Na5NiF8 (C2/m)

The starting structure is that of Li5CuF8 (R-3m), with Cu replaced by Ni, and Li replaced by Na.

VASP relaxed the atoms and the lattice in PBE+U, with PBE PAW potentials (F, Na_pv, Ni_pv), a 520 eV cutoff, Gaussian smearing of 0.05 eV, U = 6.2 eV on Ni d and 4×4×4 k-points along the computed cell's own vectors. r2SCAN was run once at that geometry, with no U, from the same starting spins. The spins are collinear and spin–orbit coupling is left out, so no moment has an orbital part. An atom's moment is the part within a sphere round it, so the atoms' moments needn't add up to the cell's. In a test, such moments on V to Ni lay typically 0.2 to 0.4 μB from measured ordered moments. In a test, a search of spin orders like the one below ended with antiparallel spins for three in four known antiferromagnets, and with parallel ones for seven in eight ferromagnets.

Computing times, on virtual CPUs of a shared Intel Xeon server
Method | k-points | Work | Runs | Total CPU time
PBE+U (VASP) | 4×4×4 | 1 cell of 14 atoms, relaxed | 34 | 35 h
r2SCAN (VASP) | 4×4×4 | 1 cell of 14 atoms, fixed geometry | 1 | 81 min
A total includes any relaxation, mostly from another method's geometry, and further runs for band edges, spin states, other properties or references, whose cells and meshes can differ.

The relaxed crystal lies within 0.1 Å of the higher symmetry R-3m. In a test of crystals so near a higher symmetry, about one in twenty had stopped over 1 meV per atom short of its minimum. The PBE+U formation energy is against the pure elements, each relaxed by the same method but with no U on Ni. It includes the fitted corrections of Wang et al. (2021) that the Materials Project uses: −0.462 eV for each F and −2.541 eV for each Ni. In a test on known compounds, such values lay typically 0.05 eV per atom from measured enthalpies, and over 0.18 in one case of ten. It doesn't show whether the crystal is stable against other compounds.

The crystal is monoclinic, C2/m (No. 12), with a = 11.303 Å, b = 6.533 Å, c = 6.693 Å, β = 124.1°. These and the sites are of the conventional cell, and the computed one has 14 atoms.

Element | Site | Position | Spin moment in PBE+U (μB) | Spin moment in r2SCAN (μB)
F | 4i | 0.2926, 0, 0.2939 | 0.10 | 0.12
F | 4i | 0.7324, 0, 0.1984 | 0.00 | 0.02
F | 8j | 0.0008, 0.2915, 0.2948 | 0.10 | 0.12
Na | 4i | 0.1391, 0, 0.4173 | 0.00 | 0.00
Na | 4e | 1/4, 1/4, 0 | 0.00 | 0.00
Na | 2b | 0, 1/2, 0 | 0.00 | 0.00
Ni | 2d | 0, 1/2, 1/2 | 2.33 | 2.16

Net spin moment of the 14-atom cell: PBE+U gives 3.00 μB, r2SCAN gives 3.00 μB
Formation energy: PBE+U gives −2.683 eV/atom
Volume: PBE+U gives 14.62 Å³ per atom

In PBE+U the state given has parallel spins, and a gap at the computed k-points. Its spins started with sizes of 3 μB on Ni. The crystal was first relaxed from a start with parallel spins, and two other patterns of signs were then tried at that geometry. The first state was taken further. The nearest other had antiparallel spins that cancel, and lay 2 meV per atom of Ni above it. So small a difference leaves the true order open. While the symmetry was kept, the lowest of these states had partly filled d levels and no gap. So it was relaxed again with no symmetry, which lets the d orbitals fill otherwise. That lowered it by 31 meV per atom, and gave the structure and values here. The orders weren't compared again. Any distortions of under 0.02 Å were then averaged out. The crystal started in the space group R-3m and ended in C2/m. That change may belong to this one state at 0 K, and need not be seen in a sample.